Relaxed structures: CdSbO2F

In CdSbO2F, every Sb atom was replaced by P or Bi. Each began in the structure of CdSbO2F, and the atoms and the lattice relaxed within its symmetry.

CdSbO2F (P21/m), relaxed in vdW-DF2 (SIESTA):
{"group": "P2_1/m", "cell": {"a": 5.495, "b": 4.144, "c": 7.689, "beta": 96.5}, "sites": [["Cd", "2e", 0.2046, 0.75, 0.4118], ["F", "2e", 0.4138, 0.25, 0.6499], ["O", "2e", 0.025, 0.25, 0.3481], ["O", "2e", 0.0416, 0.25, 0.9066], ["Sb", "2e", 0.1995, 0.75, 0.8853]]}

CdPO2F (P21/m), unstable to distortion according to a learned potential, relaxed in rev-vdW-DF2 (VASP):
{"group": "P2_1/m", "cell": {"a": 5.739, "b": 3.827, "c": 6.789, "beta": 105.78}, "sites": [["Cd", "2e", 0.2296, 0.75, 0.455], ["F", "2e", 0.4275, 0.25, 0.6324], ["O", "2e", 0.006, 0.25, 0.3177], ["O", "2e", 0.0646, 0.25, 0.9451], ["P", "2e", 0.1472, 0.75, 0.9222]]}

CdPO2F (P21/m), unstable to distortion according to a learned potential, relaxed in r2SCAN+D3(BJ) (VASP):
{"group": "P2_1/m", "cell": {"a": 5.687, "b": 3.801, "c": 6.721, "beta": 104.67}, "sites": [["Cd", "2e", 0.2293, 0.75, 0.45], ["F", "2e", 0.4179, 0.25, 0.6249], ["O", "2e", 0.0048, 0.25, 0.316], ["O", "2e", 0.0637, 0.25, 0.9436], ["P", "2e", 0.1456, 0.75, 0.9201]]}

CdPO2F (P21/m), unstable to distortion according to a learned potential, relaxed in vdW-DF2 (SIESTA):
{"group": "P2_1/m", "cell": {"a": 5.89, "b": 3.991, "c": 6.931, "beta": 108.4}, "sites": [["Cd", "2e", 0.2322, 0.75, 0.4607], ["F", "2e", 0.4375, 0.25, 0.6338], ["O", "2e", 0.0011, 0.25, 0.3195], ["O", "2e", 0.0639, 0.25, 0.9462], ["P", "2e", 0.152, 0.75, 0.928]]}

CdBiO2F (P21/m), relaxed in rev-vdW-DF2 (VASP):
{"group": "P2_1/m", "cell": {"a": 5.303, "b": 4.148, "c": 7.578, "beta": 94.33}, "sites": [["Bi", "2e", 0.2194, 0.75, 0.881], ["Cd", "2e", 0.1778, 0.75, 0.39], ["F", "2e", 0.4354, 0.25, 0.6868], ["O", "2e", 0.0206, 0.25, 0.3538], ["O", "2e", 0.0442, 0.25, 0.9046]]}

CdBiO2F (P21/m), relaxed in r2SCAN+D3(BJ) (VASP):
{"group": "P2_1/m", "cell": {"a": 5.181, "b": 4.113, "c": 7.544, "beta": 94.48}, "sites": [["Bi", "2e", 0.2183, 0.75, 0.8796], ["Cd", "2e", 0.1837, 0.75, 0.3957], ["F", "2e", 0.4174, 0.25, 0.6688], ["O", "2e", 0.0281, 0.25, 0.3514], ["O", "2e", 0.042, 0.25, 0.904]]}

CdBiO2F (P21/m), relaxed in vdW-DF2 (SIESTA):
{"group": "P2_1/m", "cell": {"a": 5.547, "b": 4.265, "c": 7.873, "beta": 92.53}, "sites": [["Bi", "2e", 0.2194, 0.75, 0.876], ["Cd", "2e", 0.171, 0.75, 0.3821], ["F", "2e", 0.4567, 0.25, 0.7103], ["O", "2e", 0.0111, 0.25, 0.3586], ["O", "2e", 0.0375, 0.25, 0.8993]]}
